Computed properties of NaGaSe2 (I4/mcm)

NaGaSe2 was derived from InGaTe2 (I222; itself made from InTe by substitution) by replacing Te by Se, then replacing In by Na.

PBEsol: plane-wave DFT (GPAW), gave the structure
PET-OMat-S: machine-learned potential, relaxed for itself

Computing times, on virtual CPUs of a shared server
Method | k-points | One run
PBEsol (GPAW) | 8×8×8 | 6.1 min on 2 CPUs
PET-OMat-S | n/a | under 1 s on 1 CPU
One run is the wall time to compute the 8-atom cell from scratch, at fixed geometry with those k-points, plus any analysis of its bands, orbitals and charges, which differs between methods.

The cell's proportions changed by 41% as it relaxed. In PBEsol, the valence edge lies off the points of symmetry and was only roughly located, which at times puts the hole mass 10% or more off.

The crystal is tetragonal (I4/mcm). Its primitive cell in POSCAR format:
NaGaSe2
1.0
-3.1762 3.7622 -3.7624
-3.1762 -3.7622 3.7624
3.1762 3.7622 3.7624
Ga Na Se
2 2 4
Direct
0 0.5 0.5
0.5 0 0.5
0 0 0
0.5 0.5 0
0.9247 0.4247 0.8495
0.5753 0.0753 0.1505
0.4247 0.5753 0.5
0.0753 0.9247 0.5

Ga has 4 Se at 2.45 Å.

Property | PBEsol | PET-OMat-S
Band gap (eV) | 1.54 | n/a
Formation energy (eV/atom) | −0.836 | −0.837
Volume per atom (Å³) | 22.48 | 23.97
Bulk modulus (GPa) | n/a | 26
Harmonic-mean electron mass (m_e) | 0.322 | n/a
Harmonic-mean hole mass (m_e) | 0.59 | n/a

In PBEsol the gap is indirect; the valence edge is mainly Se p; the conduction edge is mainly Ga s and Se p.

At 0 K, PET-OMat-S finds no imaginary vibration in a supercell of 64 atoms.